Crystal record: AgCoAl2 (R3m)

AgCoAl2 was derived from AgCuAl2 (R3m; itself made from Al by substitution) by replacing Cu by Co.

Method
VASP relaxed the cell in PBE, with PBE PAW potentials (Al, Co, Ag), a 500 eV cutoff, Gaussian smearing of 0.1 eV.

Computing times, on virtual CPUs of a shared server
Method | k-points | One run
PBE (VASP) | 15×15×15 | 3.1 min on 4 CPUs
One run is the wall time to compute the 4-atom cell from scratch, at fixed geometry with those k-points, plus any analysis of its bands, orbitals and charges, which differs between methods.

The density of states is a broadened average over interpolated bands, and can be 20% or more from the value at the Fermi level itself. The Fermi velocity is from interpolated bands, which at times puts it 10 to 20% too low. Bulk AgCoAl2 was computed with parallel spins. At its relaxed geometry under PBE, the lower of two antiparallel starts ends within 15 meV per magnetic atom, so the true order is left open.

Structure
The crystal is trigonal (R3m). Its primitive cell in extended XYZ format, in Å:
4
Lattice="1.4185 2.4569 0 -1.4185 2.4569 0 0 -1.638 8.6047" pbc="T T T"
Al 0 3.276 8.578
Al 0 0 6.249
Co 0 1.638 4.451
Ag 0 3.276 2.235

Properties
Property | PBE
Formation energy (eV/atom) | 0.040
Spin moment per atom (μB) | 0.26
Volume per atom (Å³) | 14.99
Density of states at E_F (states/eV per atom) | 0.74
Mean Fermi velocity (10⁵ m/s) | 3.5

It has no band gap in PBE, and the states at the Fermi level are mainly Co d.

Stability
In PBE it is unstable against its elements.